Relaxed structures: Pd2GeSi

Films of Pd2GeSi with (010) faces were cut to different thicknesses. Each has the bulk's composition, and bare surfaces. Indices refer to the conventional cell of the ordered crystal (P21/m). The in-plane lattice was held at the bulk's, and all atoms relaxed.

The (010) surface of Pd2GeSi (P21/m), 3.5 Å film, relaxed in PBEsol (VASP):
8
Lattice="6.1749 0 0 -0.0088 5.6665 0 0 0 14.7367" pbc="T T F"
Ge 3.082 4.25 5.857
Si 6.171 1.417 6.549
Pd 1.683 0.001 7.364
Pd 1.678 2.835 7.371
Pd 4.488 2.832 7.366
Pd 4.484 5.665 7.372
Si -0.005 4.25 8.188
Ge 3.084 1.417 8.879

The (010) surface of Pd2GeSi (P21/m), 6.9 Å film, relaxed in PBEsol (VASP):
16
Lattice="6.1749 0 0 -0.0088 5.6665 0 0 0 18.2102" pbc="T T F"
Ge 2.642 4.667 6.476
Si 0.277 1.812 6.745
Pd 4.286 2.815 6.732
Pd 4.992 5.599 6.654
Pd 1.133 0.05 8.24
Ge 3.495 1.026 8.22
Si 5.732 3.916 8.211
Pd 1.82 2.874 8.278
Pd 4.346 2.793 9.932
Si 0.434 1.751 9.999
Ge 2.671 4.64 9.99
Pd 5.033 5.616 9.97
Pd 1.88 2.851 11.478
Si 5.889 3.855 11.465
Pd 1.174 0.068 11.557
Ge 3.524 1 11.735
